Crystal record: CaBi4O6Br2 (I4/mmm)

This crystal was derived from BaBi4O6Br2 (I4/mmm) by replacing Ba by Ca.

Our DFT code relaxed the cell in r2SCAN+D3(BJ), with our DFT code's soft PAW datasets, plane waves to 500 eV, Gaussian smearing of 0.1 eV. A copy was also relaxed with rVV10 (our DFT code), the hybrid HSE06+D3(BJ) (our DFT code) and BEEF-vdW (VASP).

Computing times, on virtual CPUs of a shared AMD EPYC server
Method | k-points | One run
r2SCAN+D3(BJ) (our DFT code) | 7×7×7 | 91 s on 1 CPU
rVV10 (our DFT code) | 7×7×7 | 58 s on 1 CPU
BEEF-vdW (VASP) | 7×7×7 | not given
r2SCAN (our DFT code) | 7×7×7 | 57 s on 1 CPU
HSE06+D3(BJ) (our DFT code) | 7×7×7 | 76 s on 12 CPUs
One run is the wall time to compute the 13-atom cell from scratch, at fixed geometry with those k-points, plus any analysis of its bands, orbitals and charges, which differs between methods.

The formation energy's elemental references include the Br2 molecule. HSE06+D3(BJ) (our DFT code): In tests on layered crystals, this functional made a layer's own lattice about 1% too small, and put the layers about 3% too close. BEEF-vdW is a GGA with nonlocal correlation for dispersion forces, fitted with surface chemistry in mind. The density of states is a broadened average over interpolated bands, and can be 20% or more from the value at the Fermi level itself.

{"space_group": "I4/mmm (No. 139)", "abc_angstrom": [3.904, 3.904, 31.507], "angles": [90, 90, 90], "sites": [["O", "4d", 0, 0.5, 0.25], ["O", "8g", 0, 0.5, 0.0466], ["Br", "4e", 0, 0, 0.1604], ["Ca", "2a", 0, 0, 0], ["Bi", "4e", 0, 0, 0.2896], ["Bi", "4e", 0, 0, 0.4232]]}

Property | r2SCAN+D3(BJ) | rVV10 | HSE06+D3(BJ) | BEEF-vdW
Formation energy (eV/atom) | −1.635 | −1.632 | −1.520 | −1.536
Volume per atom (Å³) | 18.47 | 19.25 | 17.57 | 20.90
Bulk modulus (GPa) | 48 | 48 | 58 | n/a
Density of states within 0.4 eV of E_F (states/eV per atom) | 0.12 | 0.20 | n/a | 0.21
Shear modulus (GPa) | 31 | 28 | 38 | n/a
Highest phonon at Γ (cm⁻¹) | n/a | 456 | 542 | n/a

It has no band gap in r2SCAN+D3(BJ), and the states at the Fermi level are mainly O p.

At 0 K, rVV10 finds no imaginary vibration at the zone centre.